Crystal record: ScTaAlAs (Pmmn)

This crystal was derived from ScTaInAs (Pmn21; itself made from ZrSi by substitution) by replacing In by Zn, then replacing Zn by Al.

How was it computed?
We optimised the atoms and lattice with plane-wave r2SCAN in VASP, keeping the symmetry. For comparison we relaxed it with PBEsol (VASP) and the machine-learned potential PET-OMAD-S.

Computing times, on virtual CPUs of a shared Intel Xeon server
Method | k-points | One run
r2SCAN (VASP) | 11×5×7 | 4 min on 4 CPUs
PBEsol (VASP) | 11×5×7 | 2.5 min on 1 CPU
PET-OMAD-S | n/a | under 1 s on 1 CPU
One run is the wall time to compute the 8-atom cell from scratch, at fixed geometry with those k-points, plus any analysis of its bands, orbitals and charges, which differs between methods.

A machine-learned potential finds that this structure, once disturbed, distorts and gains at least 212 meV per atom. The density of states is a broadened average over interpolated bands, and can be 20% or more from the value at the Fermi level itself.

Where are the atoms?
The crystal is orthorhombic (Pmmn). Its primitive cell in fractional coordinates:
a, b, c = 3.466, 8.288, 5.36 Å; α, β, γ = 90°, 90°, 90°
Sc 0.5 0.8803 0.75
Sc 0 0.1197 0.25
As 0.5 0.8705 0.25
As 0 0.1295 0.75
Al 0 0.6113 0.75
Al 0.5 0.3887 0.25
Ta 0 0.6413 0.25
Ta 0.5 0.3587 0.75

What does the calculation predict?
Formation energy (eV/atom): r2SCAN gives −0.422, PBEsol gives −0.350, PET-OMAD-S gives −0.379
Volume per atom (Å³): r2SCAN gives 19.25, PBEsol gives 18.77, PET-OMAD-S gives 18.76
Density of states at E_F (states/eV per atom): r2SCAN gives 0.33, PBEsol gives 0.39

It has no band gap in r2SCAN, and the states at the Fermi level are mainly Ta d and Sc d.

What is known of its stability?
At 0 K, PET-OMAD-S finds it unstable, with imaginary vibration at the zone centre (down to 71i cm⁻¹).